Relaxed structures from a DFT study of β-Ga2O3 (C2/m) with In on 8.33% of the Ga sites (3.2×10²¹ cm⁻³); periodic array of neutral dopants, site beside 6 O, at the undoped r2SCAN lattice

They can include metastable forms, forms that only their symmetry keeps from distorting, and reference structures, such as a clean host or a free molecule. Many lattices were held, and may come from another functional.

A doped cell (11 Ga, 1 In and 18 O atoms), relaxed in r2SCAN on the undoped crystal's lattice:
30
Lattice="-1.3886 0 5.6408 6.1282 4.5596 0.0024 -6.1282 4.5596 -0.0024" pbc="T T T"
O 1.941 3.04 0.299
O -4.09 4.552 0.329
O 2.038 6.087 0.331
Ga -2.198 1.552 1.031
Ga -2.198 4.527 1.031
In -2.198 7.599 1.108
O -0.295 1.499 1.396
O -0.295 4.581 1.396
O -0.156 7.599 1.394
Ga 0.666 3.04 1.659
Ga -5.35 4.581 1.681
Ga 0.778 6.058 1.684
O -2.575 3.04 2.201
O 3.462 4.708 2.272
O -2.666 5.931 2.27
O 1.21 3.04 3.42
O -4.964 4.551 3.459
O 1.165 6.088 3.461
Ga -2.093 3.04 3.971
Ga 4.036 4.601 3.999
Ga -2.092 6.039 3.997
O -1.138 7.599 4.214
O -1.08 1.537 4.267
O -1.08 4.542 4.267
Ga 0.814 1.52 4.58
Ga 0.814 4.56 4.58
Ga 0.786 7.599 4.6
O -3.413 3.04 5.288
O 2.695 4.64 5.271
O -3.433 5.999 5.269
